Relaxed structures: TiRh3

One point defect at a time was put into TiRh3: Ti vacancy; Rh-on-Ti antisite; Rh vacancy. The perfect cell has 32 atoms. Its lattice was held, and the atoms relaxed.

A neutral Ti vacancy in TiRh3 (Pm-3m), 32-atom cell, relaxed in r2SCAN (VASP):
{"group": "Pm-3m", "cell": {"a": 7.65}, "sites": [["Rh", "12i", 0, 0.2481, 0.2481], ["Rh", "12j", 0.25, 0.25, 0.5], ["Ti", "1b", 0.5, 0.5, 0.5], ["Ti", "3c", 0, 0.5, 0.5], ["Ti", "3d", 0, 0, 0.5]]}

A neutral Ti vacancy in TiRh3 (Pm-3m), 32-atom cell, relaxed in PBEsol (VASP):
{"group": "Pm-3m", "cell": {"a": 7.598}, "sites": [["Rh", "12i", 0, 0.2477, 0.2477], ["Rh", "12j", 0.25, 0.25, 0.5], ["Ti", "1b", 0.5, 0.5, 0.5], ["Ti", "3c", 0, 0.5, 0.5], ["Ti", "3d", 0, 0, 0.5]]}

A neutral Rh-on-Ti antisite in TiRh3 (Pm-3m), 32-atom cell, relaxed in r2SCAN (VASP):
{"group": "Pm-3m", "cell": {"a": 7.65}, "sites": [["Rh", "1a", 0, 0, 0], ["Rh", "12i", 0, 0.2482, 0.2482], ["Rh", "12j", 0.2503, 0.2503, 0.5], ["Ti", "1b", 0.5, 0.5, 0.5], ["Ti", "3c", 0, 0.5, 0.5], ["Ti", "3d", 0, 0, 0.5]]}

A neutral Rh-on-Ti antisite in TiRh3 (Pm-3m), 32-atom cell, relaxed in PBEsol (VASP):
{"group": "Pm-3m", "cell": {"a": 7.598}, "sites": [["Rh", "1a", 0, 0, 0], ["Rh", "12i", 0, 0.2482, 0.2482], ["Rh", "12j", 0.2502, 0.2502, 0.5], ["Ti", "1b", 0.5, 0.5, 0.5], ["Ti", "3c", 0, 0.5, 0.5], ["Ti", "3d", 0, 0, 0.5]]}

A neutral Rh vacancy in TiRh3 (Pm-3m), 32-atom cell, relaxed in r2SCAN (VASP):
{"group": "P4/mmm", "cell": {"a": 7.65, "c": 7.65}, "sites": [["Rh", "1b", 0, 0, 0.5], ["Rh", "1c", 0.5, 0.5, 0], ["Rh", "1d", 0.5, 0.5, 0.5], ["Rh", "2e", 0, 0.5, 0.5], ["Rh", "2f", 0, 0.5, 0], ["Rh", "8s", 0, 0.2473, 0.2494], ["Rh", "8t", 0.2509, 0.5, 0.2493], ["Ti", "4j", 0.2487, 0.2487, 0], ["Ti", "4k", 0.2517, 0.2517, 0.5]]}

A neutral Rh vacancy in TiRh3 (Pm-3m), 32-atom cell, relaxed in PBEsol (VASP):
{"group": "P4/mmm", "cell": {"a": 7.598, "c": 7.598}, "sites": [["Rh", "1b", 0, 0, 0.5], ["Rh", "1c", 0.5, 0.5, 0], ["Rh", "1d", 0.5, 0.5, 0.5], ["Rh", "2e", 0, 0.5, 0.5], ["Rh", "2f", 0, 0.5, 0], ["Rh", "8s", 0, 0.2475, 0.2497], ["Rh", "8t", 0.2508, 0.5, 0.2491], ["Ti", "4j", 0.2481, 0.2481, 0], ["Ti", "4k", 0.2515, 0.2515, 0.5]]}
